Relaxed structures: Zr4RhGe

In Zr4RhGe, one Ge atom in 4 was replaced by Sn or Sb. All runs used one cell of 24 atoms, in which the atoms and the lattice relaxed.

Zr4RhGe (I422), relaxed in r2SCAN+SOC:
{"group": "I422", "cell": {"a": 6.611, "c": 5.442}, "sites": [["Ge", "2b", 0, 0, 0.5], ["Rh", "2a", 0, 0, 0], ["Zr", "8j", 0.1595, 0.3405, 0.25]]}

Sn substituting for Ge in Zr4RhGe (I422), 1 in 4, relaxed in r2SCAN:
{"group": "I422", "cell": {"a": 9.42, "c": 10.931}, "sites": [["Ge", "2b", 0, 0, 0.5], ["Ge", "4d", 0, 0.5, 0.25], ["Rh", "4c", 0, 0.5, 0], ["Rh", "4e", 0, 0, 0.253], ["Sn", "2a", 0, 0, 0], ["Zr", "16k", 0.0889, 0.2473, 0.6275], ["Zr", "16k", 0.0939, 0.2581, 0.1265]]}

Sn substituting for Ge in Zr4RhGe (I422), 1 in 4, relaxed in PBEsol:
{"group": "I422", "cell": {"a": 9.338, "c": 10.781}, "sites": [["Ge", "2b", 0, 0, 0.5], ["Ge", "4d", 0, 0.5, 0.25], ["Rh", "4c", 0, 0.5, 0], ["Rh", "4e", 0, 0, 0.2531], ["Sn", "2a", 0, 0, 0], ["Zr", "16k", 0.0895, 0.2481, 0.6271], ["Zr", "16k", 0.0941, 0.2574, 0.127]]}

Sn substituting for Ge in Zr4RhGe (I422), 1 in 4, relaxed in r2SCAN+SOC:
{"group": "I422", "cell": {"a": 9.432, "c": 10.901}, "sites": [["Ge", "2b", 0, 0, 0.5], ["Ge", "4d", 0, 0.5, 0.25], ["Rh", "4c", 0, 0.5, 0], ["Rh", "4e", 0, 0, 0.2526], ["Sn", "2a", 0, 0, 0], ["Zr", "16k", 0.0888, 0.2469, 0.6278], ["Zr", "16k", 0.0942, 0.2585, 0.1261]]}

Sn substituting for Ge in Zr4RhGe (I422), 1 in 4, relaxed in HSE06:
{"group": "I422", "cell": {"a": 9.394, "c": 10.92}, "sites": [["Ge", "2b", 0, 0, 0.5], ["Ge", "4d", 0, 0.5, 0.25], ["Rh", "4c", 0, 0.5, 0], ["Rh", "4e", 0, 0, 0.2528], ["Sn", "2a", 0, 0, 0], ["Zr", "16k", 0.0884, 0.2466, 0.6282], ["Zr", "16k", 0.0937, 0.2589, 0.126]]}

Sb substituting for Ge in Zr4RhGe (I422), 1 in 4, relaxed in r2SCAN:
{"group": "I422", "cell": {"a": 9.394, "c": 10.978}, "sites": [["Ge", "2b", 0, 0, 0.5], ["Ge", "4d", 0, 0.5, 0.25], ["Rh", "4c", 0, 0.5, 0], ["Rh", "4e", 0, 0, 0.2546], ["Sb", "2a", 0, 0, 0], ["Zr", "16k", 0.0894, 0.248, 0.6272], ["Zr", "16k", 0.093, 0.2573, 0.1271]]}

Sb substituting for Ge in Zr4RhGe (I422), 1 in 4, relaxed in PBEsol:
{"group": "I422", "cell": {"a": 9.304, "c": 10.846}, "sites": [["Ge", "2b", 0, 0, 0.5], ["Ge", "4d", 0, 0.5, 0.25], ["Rh", "4c", 0, 0.5, 0], ["Rh", "4e", 0, 0, 0.2547], ["Sb", "2a", 0, 0, 0], ["Zr", "16k", 0.0899, 0.2488, 0.6267], ["Zr", "16k", 0.0932, 0.2567, 0.1276]]}

Sb substituting for Ge in Zr4RhGe (I422), 1 in 4, relaxed in r2SCAN+SOC:
{"group": "I422", "cell": {"a": 9.398, "c": 10.968}, "sites": [["Ge", "2b", 0, 0, 0.5], ["Ge", "4d", 0, 0.5, 0.25], ["Rh", "4c", 0, 0.5, 0], ["Rh", "4e", 0, 0, 0.2546], ["Sb", "2a", 0, 0, 0], ["Zr", "16k", 0.0893, 0.2479, 0.6272], ["Zr", "16k", 0.0931, 0.2574, 0.127]]}

Sb substituting for Ge in Zr4RhGe (I422), 1 in 4, relaxed in HSE06:
{"group": "I422", "cell": {"a": 9.357, "c": 10.982}, "sites": [["Ge", "2b", 0, 0, 0.5], ["Ge", "4d", 0, 0.5, 0.25], ["Rh", "4c", 0, 0.5, 0], ["Rh", "4e", 0, 0, 0.2552], ["Sb", "2a", 0, 0, 0], ["Zr", "16k", 0.089, 0.2476, 0.6277], ["Zr", "16k", 0.0925, 0.2577, 0.1268]]}
